Computed properties of Hf3Zn2In (P4/mmm)

The starting structure is a calculated one from the Alexandria database (agm005783454).

How was it computed?
Our DFT code relaxed the cell in r2SCAN, with our DFT code's soft PAW datasets, plane waves to 500 eV, Gaussian smearing of 0.1 eV. That geometry also served for the hybrid HSE06 (our DFT code). A copy was also relaxed with PBEsol (our DFT code) and the machine-learned potential PET-OMat-S.

Computing times, on virtual CPUs of a shared AMD EPYC server
Method | k-points | One run
r2SCAN (our DFT code) | 13×13×3 | 45 s on 1 CPU
r2SCAN (VASP) | 13×13×3 | not given
PBEsol (our DFT code) | 13×13×3 | 37 s on 1 CPU
mBEEF (VASP) | 13×13×3 | not given
r2SCAN+rVV10 (our DFT code) | 13×13×3 | 67 s on 1 CPU
HSE06 (our DFT code) | 12×12×3 | 42 s on 8 CPUs
HSEsol (our DFT code) | 12×12×3 | 41 s on 8 CPUs
PET-OMat-S | n/a | under 1 s on 1 CPU
One run is the wall time to compute the 6-atom cell from scratch, at fixed geometry with those k-points, plus any analysis of its bands, orbitals and charges, which differs between methods.

HSE06 tends to make a metal's bands too wide and its moments too large, so a GGA is often nearer to measurement. The density of states is a broadened average over interpolated bands, and can be 20% or more from the value at the Fermi level itself.

Where are the atoms?
The crystal is tetragonal, P4/mmm (No. 123), with a = 3.039 Å, c = 12.286 Å. Its sites are Zn 2h (1/2, 1/2, 0.1570); In 1d (1/2, 1/2, 1/2); Hf 1a (0, 0, 0), 2g (0, 0, 0.3099).

What does the calculation predict?
Property | r2SCAN | HSE06 | PBEsol | PET-OMat-S
Formation energy (eV/atom) | −0.206 | n/a | −0.201 | −0.169
Volume per atom (Å³) | 18.91 | n/a | 18.46 | 19.28
Bulk modulus (GPa) | n/a | n/a | 115 | 102
Density of states at E_F (states/eV per atom) | 0.73 | 0.61 | 0.74 | n/a
Shear modulus (GPa) | n/a | n/a | 55 | 42
Debye temperature from elasticity (K) | n/a | n/a | 272 | 240
Highest phonon at Γ (cm⁻¹) | n/a | n/a | 189 | 177

It has no band gap in r2SCAN, and the states at the Fermi level are mainly Hf d. It has none in HSE06 or HSEsol either.

What is known of its stability?
At 0 K, PBEsol finds no imaginary vibration at the zone centre.